Relaxed structures: SnGeS4

Biaxial strain was applied to SnGeS4 in the (100) plane. Positive strain is tensile. The atoms and the rest of the lattice relaxed, so that the only stress is the imposed one.

SnGeS4 (I-4), relaxed in HSE06 (our DFT code):
{"group": "I-4", "cell": {"a": 5.893, "c": 9.376}, "sites": [["Ge", "2a", 0, 0, 0], ["S", "8g", 0.2283, 0.2291, 0.8787], ["Sn", "2d", 0, 0.5, 0.75]]}

SnGeS4 (I-4), relaxed in sX-LDA (VASP) (doubtful: it relaxed to a cell whose proportions differ from the given one's by over 8%):
{"group": "I-4", "cell": {"a": 5.527, "c": 9.626}, "sites": [["Ge", "2a", 0, 0, 0], ["S", "8g", 0.2262, 0.7487, 0.1213], ["Sn", "2d", 0, 0.5, 0.75]]}

SnGeS4 (I-4), +1.5% biaxial strain in the (100) plane, relaxed in HSE06 (our DFT code):
{"group": "C2", "cell": {"a": 8.36, "b": 9.533, "c": 5.839, "beta": 134.26}, "sites": [["Ge", "2a", 0, 0.9989, 0], ["S", "4c", 0.2228, 0.1207, 0.9926], ["S", "4c", 0.2293, 0.8789, 0.4563], ["Sn", "2b", 0, 0.2519, 0.5]]}

SnGeS4 (I-4), +1.5% biaxial strain in the (100) plane, relaxed in PBEsol (our DFT code):
{"group": "C2", "cell": {"a": 8.104, "b": 9.527, "c": 5.665, "beta": 134.27}, "sites": [["Ge", "2a", 0, 0.999, 0], ["S", "4c", 0.227, 0.8786, 0.4715], ["S", "4c", 0.24, 0.1211, 0.0119], ["Sn", "2b", 0, 0.2517, 0.5]]}

SnGeS4 (I-4), +1.5% biaxial strain in the (100) plane, relaxed in r2SCAN (our DFT code):
{"group": "C2", "cell": {"a": 8.248, "b": 9.539, "c": 5.766, "beta": 134.27}, "sites": [["Ge", "2a", 0, 0.999, 0], ["S", "4c", 0.2277, 0.8788, 0.4623], ["S", "4c", 0.2305, 0.1208, 0.0016], ["Sn", "2b", 0, 0.2518, 0.5]]}

SnGeS4 (I-4), +1.5% biaxial strain in the (100) plane, relaxed in LDA (GPAW):
{"group": "C2", "cell": {"a": 7.637, "b": 9.859, "c": 5.325, "beta": 134.18}, "sites": [["Ge", "2a", 0, 0.0008, 0], ["S", "4c", 0.2262, 0.1219, 0.9614], ["S", "4c", 0.2408, 0.3786, 0.5141], ["Sn", "2b", 0, 0.7482, 0.5]]}

SnGeS4 (I-4), +1.5% biaxial strain in the (100) plane, relaxed in sX-LDA (VASP):
{"group": "C2", "cell": {"a": 7.824, "b": 9.769, "c": 5.453, "beta": 134.15}, "sites": [["Ge", "2a", 0, 0.999, 0], ["S", "4c", 0.2263, 0.8788, 0.478], ["S", "4c", 0.2463, 0.1207, 0.019], ["Sn", "2b", 0, 0.2519, 0.5]]}

SnGeS4 (I-4), +3% biaxial strain in the (100) plane, relaxed in HSE06 (our DFT code):
{"group": "C2", "cell": {"a": 8.385, "b": 9.674, "c": 5.792, "beta": 133.57}, "sites": [["Ge", "2a", 0, 0.998, 0], ["S", "4c", 0.2178, 0.1203, 0.9864], ["S", "4c", 0.2294, 0.879, 0.4548], ["Sn", "2b", 0, 0.2534, 0.5]]}

SnGeS4 (I-4), +3% biaxial strain in the (100) plane, relaxed in PBEsol (our DFT code):
{"group": "C2", "cell": {"a": 8.127, "b": 9.668, "c": 5.613, "beta": 133.56}, "sites": [["Ge", "2a", 0, 0.9981, 0], ["S", "4c", 0.2273, 0.8788, 0.4708], ["S", "4c", 0.2348, 0.1206, 0.0056], ["Sn", "2b", 0, 0.2533, 0.5]]}

SnGeS4 (I-4), +3% biaxial strain in the (100) plane, relaxed in r2SCAN (our DFT code):
{"group": "C2", "cell": {"a": 8.272, "b": 9.68, "c": 5.713, "beta": 133.57}, "sites": [["Ge", "2a", 0, 0.9981, 0], ["S", "4c", 0.2256, 0.1204, 0.9957], ["S", "4c", 0.2278, 0.8789, 0.4615], ["Sn", "2b", 0, 0.2534, 0.5]]}

SnGeS4 (I-4), +3% biaxial strain in the (100) plane, relaxed in LDA (GPAW):
{"group": "C2", "cell": {"a": 7.645, "b": 10.005, "c": 5.253, "beta": 133.36}, "sites": [["Ge", "2a", 0, 0.0016, 0], ["S", "4c", 0.2264, 0.1218, 0.9612], ["S", "4c", 0.2457, 0.379, 0.5182], ["Sn", "2b", 0, 0.7467, 0.5]]}

SnGeS4 (I-4), +3% biaxial strain in the (100) plane, relaxed in sX-LDA (VASP):
{"group": "C2", "cell": {"a": 7.838, "b": 9.913, "c": 5.386, "beta": 133.38}, "sites": [["Ge", "2a", 0, 0.9982, 0], ["S", "4c", 0.2266, 0.8789, 0.4781], ["S", "4c", 0.2414, 0.1202, 0.0131], ["Sn", "2b", 0, 0.2535, 0.5]]}

SnGeS4 (I-4), +4.5% biaxial strain in the (100) plane, relaxed in HSE06 (our DFT code):
{"group": "C2", "cell": {"a": 8.414, "b": 9.815, "c": 5.744, "beta": 132.9}, "sites": [["Ge", "2a", 0, 0.9972, 0], ["S", "4c", 0.213, 0.1198, 0.9805], ["S", "4c", 0.2297, 0.8792, 0.4533], ["Sn", "2b", 0, 0.2548, 0.5]]}

SnGeS4 (I-4), +4.5% biaxial strain in the (100) plane, relaxed in PBEsol (our DFT code):
{"group": "C2", "cell": {"a": 8.151, "b": 9.808, "c": 5.56, "beta": 132.87}, "sites": [["Ge", "2a", 0, 0.9972, 0], ["S", "4c", 0.2276, 0.8789, 0.47], ["S", "4c", 0.2297, 0.1201, 0.9995], ["Sn", "2b", 0, 0.2547, 0.5]]}

SnGeS4 (I-4), +4.5% biaxial strain in the (100) plane, relaxed in r2SCAN (our DFT code):
{"group": "C2", "cell": {"a": 8.297, "b": 9.821, "c": 5.66, "beta": 132.88}, "sites": [["Ge", "2a", 0, 0.9973, 0], ["S", "4c", 0.2208, 0.1199, 0.9899], ["S", "4c", 0.228, 0.879, 0.4604], ["Sn", "2b", 0, 0.2549, 0.5]]}

SnGeS4 (I-4), +4.5% biaxial strain in the (100) plane, relaxed in LDA (GPAW):
{"group": "C2", "cell": {"a": 7.647, "b": 10.15, "c": 5.176, "beta": 132.49}, "sites": [["Ge", "2a", 0, 0.0023, 0], ["S", "4c", 0.2268, 0.1218, 0.9611], ["S", "4c", 0.2496, 0.8794, 0.4777], ["Sn", "2b", 0, 0.7453, 0.5]]}

SnGeS4 (I-4), +4.5% biaxial strain in the (100) plane, relaxed in sX-LDA (VASP):
{"group": "C2", "cell": {"a": 7.851, "b": 10.058, "c": 5.316, "beta": 132.59}, "sites": [["Ge", "2a", 0, 0.0025, 0], ["S", "4c", 0.227, 0.121, 0.9756], ["S", "4c", 0.2368, 0.8802, 0.4658], ["Sn", "2b", 0, 0.745, 0.5]]}

SnGeS4 (I-4), +4.5% biaxial strain in the (100) plane, other dimensions held, relaxed in HSE06 (our DFT code):
{"group": "C2", "cell": {"a": 8.531, "b": 9.815, "c": 5.898, "beta": 133.74}, "sites": [["Ge", "2a", 0, 0.9982, 0], ["S", "4c", 0.2095, 0.1198, 0.9774], ["S", "4c", 0.2309, 0.8795, 0.4469], ["Sn", "2b", 0, 0.2531, 0.5]]}

SnGeS4 (I-4), +4.5% biaxial strain in the (100) plane, other dimensions held, relaxed in PBEsol (our DFT code):
{"group": "C2", "cell": {"a": 8.269, "b": 9.808, "c": 5.717, "beta": 133.74}, "sites": [["Ge", "2a", 0, 0.9983, 0], ["S", "4c", 0.2263, 0.1199, 0.996], ["S", "4c", 0.2292, 0.8794, 0.463], ["Sn", "2b", 0, 0.253, 0.5]]}

SnGeS4 (I-4), +4.5% biaxial strain in the (100) plane, other dimensions held, relaxed in r2SCAN (our DFT code):
{"group": "C2", "cell": {"a": 8.416, "b": 9.821, "c": 5.818, "beta": 133.74}, "sites": [["Ge", "2a", 0, 0.9983, 0], ["S", "4c", 0.2173, 0.1199, 0.9866], ["S", "4c", 0.2294, 0.8794, 0.4537], ["Sn", "2b", 0, 0.2531, 0.5]]}

SnGeS4 (I-4), +4.5% biaxial strain in the (100) plane, other dimensions held, relaxed in LDA (GPAW):
{"group": "C2", "cell": {"a": 7.805, "b": 10.15, "c": 5.397, "beta": 133.74}, "sites": [["Ge", "2a", 0, 0.9987, 0], ["S", "4c", 0.2284, 0.8791, 0.4813], ["S", "4c", 0.2448, 0.1203, 0.0155], ["Sn", "2b", 0, 0.2524, 0.5]]}

SnGeS4 (I-4), +4.5% biaxial strain in the (100) plane, other dimensions held, relaxed in sX-LDA (VASP):
{"group": "C2", "cell": {"a": 8.0, "b": 10.058, "c": 5.531, "beta": 133.74}, "sites": [["Ge", "2a", 0, 0.9986, 0], ["S", "4c", 0.2286, 0.8797, 0.4682], ["S", "4c", 0.2321, 0.1197, 0.0024], ["Sn", "2b", 0, 0.2526, 0.5]]}
